RbNaZn2P2 (P4mm)

This crystal was derived from RbNaMg2P2 (P4mm) by replacing Mg by Zn.

How was it computed?
The geometry is from r2SCAN (our DFT code, 500 eV cutoff) under symmetry constraints. Single-point runs followed with the hybrid HSE06 (our DFT code). Values from PBEsol (our DFT code) and the machine-learned potential PET-MAD-S 1.6 follow a separate relaxation.

Computing times, on virtual CPUs of a shared AMD EPYC server
Method | k-points | One run
r2SCAN (our DFT code) | 6×6×4 | 39 s on 1 CPU
PBEsol (our DFT code) | 6×6×4 | 19 s on 1 CPU
r2SCAN+D4 (our DFT code) | 6×6×4 | 21 s on 1 CPU
MS1 (VASP) | 6×6×4 | not given
DD-RSH-CAM (VASP) | 4×4×2 | not given
HSE06 (our DFT code) | 4×4×2 | 32 s on 1 CPU
PET-MAD-S 1.6 | n/a | under 1 s on 1 CPU
One run is the wall time to compute the 6-atom cell from scratch, at fixed geometry with those k-points, plus any analysis of its bands, orbitals and charges, which differs between methods. One run of DD-RSH-CAM (VASP) leaves out the run for its permittivity.

The formation energy's elemental references include orthorhombic P.

Where are the atoms?
The crystal is tetragonal (P4mm). Its primitive cell in fractional coordinates:
a, b, c = 4.097, 4.097, 8.156 Å; α, β, γ = 90°, 90°, 90°
Na 0.5 0.5 0.3461
Zn 0.5 0 0.6195
Zn 0 0.5 0.6195
P 0 0 0.4348
P 0.5 0.5 0.7853
Rb 0 0 0.9915

What is known of its stability?
At 0 K, r2SCAN finds no imaginary vibration at the zone centre.

What does the calculation predict?
Property | Method and value
Band gap (eV) | r2SCAN gives 0.96, HSE06 gives 1.24, PBEsol gives 0.56
Formation energy (eV/atom) | r2SCAN gives −0.495, PBEsol gives −0.384, PET-MAD-S 1.6 gives −0.514
Volume per atom (Å³) | r2SCAN gives 22.82, PBEsol gives 22.14, PET-MAD-S 1.6 gives 22.58
Bulk modulus (GPa) | PBEsol gives 29, PET-MAD-S 1.6 gives 31
Harmonic-mean electron mass (m_e) | r2SCAN gives 0.152, PBEsol gives 0.107
Harmonic-mean hole mass (m_e) | PBEsol gives 0.46
Shear modulus (GPa) | PBEsol gives 17, PET-MAD-S 1.6 gives 20
Debye temperature from elasticity (K) | PBEsol gives 251, PET-MAD-S 1.6 gives 271

In r2SCAN the valence edge is mainly P p.